Relaxed structures: HfWN2

Shear strain was applied to HfWN2 between [0001] and [11-20]. The strain is the decrease of the right angle between them, in hundredths of a radian. Indices refer to the conventional cell of the ordered crystal (P-6m2). Only the atoms relaxed in the strained cells.

HfWN2 (P-6m2), +1.12% shear strain between [0001] and [11-20], relaxed in PBEsol (VASP):
{"group": "C2", "cell": {"a": 2.942, "b": 5.096, "c": 5.667, "beta": 90.64}, "sites": [["Hf", "2a", 0, 0.3332, 0], ["N", "4c", 0.0019, 0, 0.7283], ["W", "2b", 0, 0.6667, 0.5]]}

HfWN2 (P-6m2), +2.25% shear strain between [0001] and [11-20], relaxed in PBEsol (VASP):
{"group": "C2", "cell": {"a": 2.942, "b": 5.096, "c": 5.667, "beta": 91.29}, "sites": [["Hf", "2a", 0, 0.3329, 0], ["N", "4c", 0.0037, 0.0001, 0.7283], ["W", "2b", 0, 0.6669, 0.5]]}

HfWN2 (P-6m2), +3.38% shear strain between [0001] and [11-20], relaxed in PBEsol (VASP):
{"group": "C2", "cell": {"a": 2.943, "b": 5.096, "c": 5.668, "beta": 91.94}, "sites": [["Hf", "2a", 0, 0.3323, 0], ["N", "4c", 0.0056, 0.0003, 0.7283], ["W", "2b", 0, 0.6671, 0.5]]}
